Computed properties of Sr2Ni2GeSi (P4mm)

Sr2Ni2GeSi was modelled from Sr2Rh2GeSi (P4mm) by replacing Rh by Ni.

Method
We optimised the atoms and lattice with plane-wave r2SCAN in VASP, keeping the symmetry. We then ran the hybrid HSE06 (VASP) and vdW-DF2 (VASP) on the result. For comparison we relaxed it with PBEsol (VASP).

Computing times, on virtual CPUs of a shared Intel Xeon server
Method | k-points | One run
r2SCAN (VASP) | 9×9×4 | not given
PBEsol (VASP) | 9×9×4 | not given
vdW-DF2 (VASP) | 9×9×4 | not given
HSE06 (VASP) | 8×8×4 | not given
PBEsol+DMFT (w2dynamics) | 8×8×4 | 5.5 min on 8 CPUs
One run is the wall time to compute the 6-atom cell from scratch, at fixed geometry with those k-points, plus any analysis of its bands, orbitals and charges, which differs between methods. HSE06 (VASP) takes its exact exchange from every second k-point along each axis. DMFT's k-points and times are for primitive cells, which can have fewer atoms, and one run covers its bands and all the iterations of its loop.

The properties listed below are for a state with no moment on Ni. Optical values are for the mean permittivity over polarisations, from direct transitions, broadened by 0.1 eV or more, and lack excitons, local fields and phonons. They have a k-mesh of their own (16×16×8), which can leave them a few per cent off. Free electrons have Gaussian fillings of 0.2 eV here, and an assumed damping of 0.1 eV. In tests on known metals, the reflectance of orange or red light was typically 5 points off, but up to 30 in coloured ones such as copper and gold. In tests on known crystals, the index and extinction at 193 nm were typically 0.1 off, and at times 0.6. HSE06 tends to make a metal's bands too wide and its moments too large, so a GGA is often nearer to measurement. vdW-DF2 is the second nonlocal van der Waals functional, made for molecules. The density of states is a broadened average over interpolated bands, and can be 20% or more from the value at the Fermi level itself.

Structure
The crystal is tetragonal (P4mm). Its primitive cell in extended XYZ format, in Å:
6
Lattice="-4.0342 0 0 0 -4.0342 0 0 0 8.8336" pbc="T T T"
Si -2.017 -2.017 7.203
Ge 0 0 4.93
Sr 0 0 8.723
Sr -2.017 -2.017 3.479
Ni -2.017 0 6.143
Ni 0 -2.017 6.143

Properties
Property | r2SCAN | HSE06 | PBEsol | vdW-DF2
Formation energy (eV/atom) | −0.513 | n/a | −0.518 | n/a
Volume per atom (Å³) | 23.96 | n/a | 22.80 | n/a
Reflectance at 589 nm (%) | 49.5 | n/a | 51.2 | 49.6
Refractive index at 589 nm | 1.54 | n/a | 1.61 | 1.54
Extinction coefficient at 193 nm | 1.38 | n/a | 1.38 | 1.54
Density of states at E_F (states/eV per atom) | 0.62 | 0.46 | 0.66 | 0.64

It has no band gap in r2SCAN, and the states at the Fermi level are mainly Ni d. It has none in HSE06 either. The machine-learned potential MACE-MPA-0 has no result, as it relaxes the parent to another structure. Dynamical mean-field theory (PBEsol+DMFT in w2dynamics; U = 8.5 eV and J = 0.93 eV on Ni d) describes the paramagnet at 600 K. Such results depend on U and J. The paramagnet is a Fermi liquid. It has a mass enhancement of 1.1 and no large unscreened d moment.